Relaxed structures: NiCu5

Films of NiCu5 with (11-20) faces were cut to different thicknesses. Each has the bulk's composition, and bare surfaces. Indices refer to the conventional cell of the ordered crystal (P-3m1). On the cubic axes of the simpler crystal in which Ni and Cu aren't told apart, (11-20) is of the type {110}. The in-plane lattice was held at the bulk's, and all atoms relaxed.

The (11-20) surface of NiCu5 (P-3m1), 3.8 Å film, spin-polarized, relaxed in r2SCAN:
18
Lattice="12.3613 0 0 0 4.3464 0 0 0 15.501" pbc="T T F"
Cu 10.295 0.708 6.544
Cu 4.149 0.751 6.547
Cu 0 2.173 6.546
Cu 2.066 3.638 6.544
Cu 8.213 3.596 6.547
Ni 6.181 2.173 6.632
Cu 0 0 7.751
Ni 6.181 0 7.751
Cu 8.237 1.409 7.751
Cu 2.074 1.462 7.751
Cu 4.124 2.938 7.751
Cu 10.287 2.884 7.751
Ni 6.181 2.173 8.869
Cu 10.295 0.708 8.957
Cu 4.149 0.751 8.954
Cu 0 2.173 8.955
Cu 2.066 3.638 8.957
Cu 8.213 3.596 8.954

The (11-20) surface of NiCu5 (P-3m1), 3.8 Å film, spin-polarized, relaxed in PBEsol:
18
Lattice="12.3113 0 0 0 4.3319 0 0 0 15.501" pbc="T T F"
Cu 10.252 0.704 6.547
Cu 4.133 0.751 6.549
Cu 0 2.166 6.549
Cu 2.059 3.628 6.547
Cu 8.178 3.58 6.549
Ni 6.156 2.166 6.633
Cu 0 0 7.751
Ni 6.156 0 7.751
Cu 8.199 1.4 7.751
Cu 2.067 1.459 7.751
Cu 4.112 2.931 7.751
Cu 10.245 2.873 7.751
Ni 6.156 2.166 8.868
Cu 10.252 0.704 8.954
Cu 4.133 0.751 8.952
Cu 0 2.166 8.952
Cu 2.059 3.628 8.954
Cu 8.178 3.58 8.952

The (11-20) surface of NiCu5 (P-3m1), 5.0 Å film, spin-polarized, relaxed in r2SCAN:
24
Lattice="12.3613 0 0 0 4.3464 0 0 0 16.7515" pbc="T T F"
Cu 4.152 0.749 6.582
Cu 10.297 0.702 6.571
Cu 0 2.173 6.568
Cu 2.064 3.644 6.571
Cu 8.209 3.597 6.582
Ni 6.181 2.173 6.662
Cu 0 0 7.689
Cu 8.235 1.409 7.686
Cu 2.069 1.471 7.684
Cu 4.126 2.937 7.686
Cu 10.292 2.875 7.684
Ni 6.181 0 7.75
Ni 6.181 2.173 9.001
Cu 10.292 0.702 9.068
Cu 4.126 0.764 9.066
Cu 0 2.173 9.063
Cu 2.069 3.644 9.068
Cu 8.235 3.583 9.066
Ni 6.181 0 10.09
Cu 0 0 10.183
Cu 8.209 1.424 10.169
Cu 2.064 1.471 10.181
Cu 4.152 2.922 10.169
Cu 10.297 2.875 10.181

The (11-20) surface of NiCu5 (P-3m1), 5.0 Å film, spin-polarized, relaxed in PBEsol:
24
Lattice="12.3113 0 0 0 4.3319 0 0 0 16.7515" pbc="T T F"
Cu 4.14 0.744 6.577
Cu 10.252 0.705 6.575
Cu 0 2.166 6.571
Cu 2.059 3.627 6.575
Cu 8.171 3.588 6.577
Ni 6.156 2.166 6.672
Cu 0 0 7.69
Ni 6.156 0 7.728
Cu 8.195 1.409 7.697
Cu 2.063 1.462 7.687
Cu 4.116 2.923 7.697
Cu 10.248 2.87 7.687
Ni 6.156 2.166 9.023
Cu 10.248 0.704 9.064
Cu 4.116 0.757 9.055
Cu 0 2.166 9.062
Cu 2.063 3.628 9.064
Cu 8.195 3.575 9.055
Ni 6.156 0 10.079
Cu 0 0 10.181
Cu 8.171 1.422 10.174
Cu 2.059 1.461 10.177
Cu 4.14 2.91 10.174
Cu 10.252 2.871 10.177

The (11-20) surface of NiCu5 (P-3m1), 6.3 Å film, spin-polarized, relaxed in r2SCAN:
30
Lattice="12.3613 0 0 0 4.3464 0 0 0 18.002" pbc="T T F"
Cu 10.295 0.702 6.547
Cu 0 2.173 6.547
Cu 2.066 3.644 6.547
Cu 4.151 0.748 6.558
Cu 8.21 3.599 6.558
Ni 6.181 2.173 6.671
Cu 0 0 7.699
Ni 6.181 0 7.738
Cu 8.24 1.409 7.709
Cu 2.07 1.469 7.698
Cu 4.121 2.937 7.709
Cu 10.291 2.877 7.698
Cu 10.299 0.698 9.001
Cu 4.138 0.76 9.001
Cu 0 2.173 9.001
Ni 6.181 2.173 9.001
Cu 2.062 3.648 9.001
Cu 8.223 3.586 9.001
Cu 0 0 10.304
Ni 6.181 0 10.264
Cu 8.24 1.409 10.293
Cu 2.07 1.469 10.304
Cu 4.121 2.937 10.293
Cu 10.291 2.877 10.304
Ni 6.181 2.173 11.331
Cu 4.151 0.748 11.444
Cu 8.21 3.599 11.444
Cu 10.295 0.702 11.455
Cu 0 2.173 11.455
Cu 2.066 3.644 11.455

The (11-20) surface of NiCu5 (P-3m1), 6.3 Å film, spin-polarized, relaxed in PBEsol:
30
Lattice="12.3113 0 0 0 4.3319 0 0 0 18.002" pbc="T T F"
Cu 4.146 0.744 6.562
Cu 10.247 0.701 6.555
Cu 0 2.166 6.555
Cu 2.064 3.631 6.555
Cu 8.165 3.588 6.562
Ni 6.156 2.166 6.685
Cu 0 0 7.709
Cu 8.196 1.406 7.714
Cu 2.067 1.464 7.705
Cu 4.115 2.925 7.714
Cu 10.245 2.868 7.705
Ni 6.156 0 7.752
Cu 10.251 0.696 9.001
Cu 4.124 0.759 9.001
Cu 0 2.166 9.001
Ni 6.156 2.166 9.001
Cu 2.06 3.635 9.001
Cu 8.188 3.573 9.001
Ni 6.156 0 10.25
Cu 0 0 10.293
Cu 8.196 1.406 10.288
Cu 2.067 1.464 10.297
Cu 4.115 2.925 10.288
Cu 10.245 2.868 10.297
Ni 6.156 2.166 11.317
Cu 4.146 0.744 11.44
Cu 10.247 0.701 11.447
Cu 0 2.166 11.448
Cu 2.064 3.631 11.447
Cu 8.165 3.588 11.44

The (11-20) surface of NiCu5 (P-3m1), 7.5 Å film, spin-polarized, relaxed in r2SCAN:
36
Lattice="12.3613 0 0 0 4.3464 0 0 0 19.2525" pbc="T T F"
Cu 10.295 0.705 6.542
Cu 0 2.173 6.54
Cu 2.066 3.642 6.542
Cu 4.163 0.741 6.564
Cu 8.198 3.605 6.564
Ni 6.181 2.173 6.694
Cu 0 0 7.675
Cu 8.236 1.414 7.702
Cu 2.072 1.465 7.68
Cu 4.126 2.932 7.702
Cu 10.289 2.881 7.68
Ni 6.181 0 7.764
Cu 10.298 0.701 9.009
Cu 4.138 0.757 9.015
Cu 0 2.173 9.009
Ni 6.181 2.173 9.011
Cu 2.063 3.645 9.009
Cu 8.223 3.589 9.015
Cu 0 0 10.244
Ni 6.181 0 10.242
Cu 8.223 1.416 10.238
Cu 2.063 1.472 10.244
Cu 4.138 2.931 10.238
Cu 10.298 2.875 10.244
Ni 6.181 2.173 11.488
Cu 10.289 0.708 11.572
Cu 4.126 0.759 11.551
Cu 0 2.173 11.578
Cu 2.072 3.638 11.572
Cu 8.236 3.587 11.551
Ni 6.181 0 12.559
Cu 0 0 12.712
Cu 8.198 1.432 12.689
Cu 2.066 1.468 12.71
Cu 4.163 2.914 12.689
Cu 10.295 2.878 12.71

The (11-20) surface of NiCu5 (P-3m1), 7.5 Å film, spin-polarized, relaxed in PBEsol:
36
Lattice="12.3113 0 0 0 4.3319 0 0 0 19.2525" pbc="T T F"
Cu 10.252 0.702 6.549
Cu 0 2.166 6.547
Cu 2.059 3.63 6.549
Cu 4.151 0.737 6.572
Cu 8.161 3.595 6.572
Ni 6.156 2.166 6.696
Cu 0 0 7.683
Cu 8.2 1.41 7.711
Cu 2.065 1.461 7.688
Cu 4.111 2.922 7.711
Cu 10.247 2.871 7.688
Ni 6.156 0 7.781
Cu 10.257 0.698 9.01
Cu 4.121 0.756 9.016
Cu 0 2.166 9.01
Ni 6.156 2.166 9.014
Cu 2.055 3.634 9.01
Cu 8.191 3.575 9.016
Cu 0 0 10.243
Ni 6.156 0 10.238
Cu 8.191 1.409 10.236
Cu 2.055 1.468 10.243
Cu 4.121 2.922 10.236
Cu 10.257 2.864 10.243
Cu 4.111 0.756 11.541
Ni 6.156 2.166 11.471
Cu 8.2 3.576 11.541
Cu 10.247 0.705 11.565
Cu 0 2.166 11.57
Cu 2.065 3.627 11.565
Ni 6.156 0 12.556
Cu 0 0 12.705
Cu 8.161 1.429 12.681
Cu 2.059 1.464 12.703
Cu 4.151 2.903 12.681
Cu 10.252 2.867 12.703
